Computed properties of C8H4Cr2S8P2 (Cmce)

C8H4Cr2S8P2 was derived from C8H4Cr2O8P2 (Cmce) by replacing O by S.

Method
The geometry is from r2SCAN+rVV10 (our DFT code, 500 eV cutoff) under symmetry constraints. Single-point runs followed with the hybrid HSE06 (our DFT code). Values from rVV10 (our DFT code) follow a separate relaxation.

Computing times, on virtual CPUs of a shared Intel Xeon server
Method | k-points | One run
r2SCAN+rVV10 (our DFT code) | 3×3×2 | 1.9 min on 4 CPUs
r2SCAN+rVV10 (VASP) | 3×3×2 | not given
rVV10 (our DFT code) | 3×3×2 | 2.1 min on 2 CPUs
mBEEF (VASP) | 3×3×2 | not given
r2SCAN (VASP) | 3×3×2 | not given
r2SCAN0 (VASP) | 2×2×1 | not given
HSE06 (our DFT code) | 2×2×2 | 2.5 min on 4 CPUs
One run is the wall time to compute the 48-atom cell from scratch, at fixed geometry with those k-points, plus any analysis of its bands, orbitals and charges, which differs between methods. Semilocal runs correct the energies, forces and stresses of HSE06 (our DFT code) for a coarse k-mesh, and a single run's time leaves them out.

The properties listed below are for a state with no moment on Cr. The formation energy's elemental references include diamond-cubic C, orthorhombic P and the S8 molecule. The HSE06 k-mesh is coarse, which can put its gap about 0.05 eV off.

Structure
{"space_group": "Cmce (No. 64)", "abc_angstrom": [13.99, 12.582, 11.056], "angles": [90, 90, 90], "sites": [["H", "8f", 0, 0.2696, 0.4726], ["H", "8f", 0, 0.3498, 0.2994], ["C", "16g", 0.1114, 0.07, 0.1497], ["C", "16g", 0.2941, 0.4173, 0.0544], ["S", "16g", 0.1271, 0.1251, 0.2732], ["S", "16g", 0.2046, 0.3554, 0.0974], ["P", "8f", 0, 0.3734, 0.4242], ["Cr", "8d", 0.1066, 0, 0]]}

Properties
Property | r2SCAN+rVV10 | HSE06 | rVV10
Band gap (eV) | 1.38 | 1.98 | 1.14
Formation energy (eV/atom) | 0.407 | n/a | 0.331
Volume per atom (Å³) | 20.27 | n/a | 19.94
Bulk modulus (GPa) | n/a | n/a | 7

In r2SCAN+rVV10 the gap is nearly direct; the valence edge is mainly S p and Cr d. r2SCAN0 typically makes a semiconductor's gap 0.7 eV too wide. The hybrid r2SCAN0 in the program VASP disagrees on the band gap, giving 2.83 eV.

Stability
At 0 K, rVV10 finds no imaginary vibration at the zone centre. In r2SCAN+rVV10 it is unstable against its elements.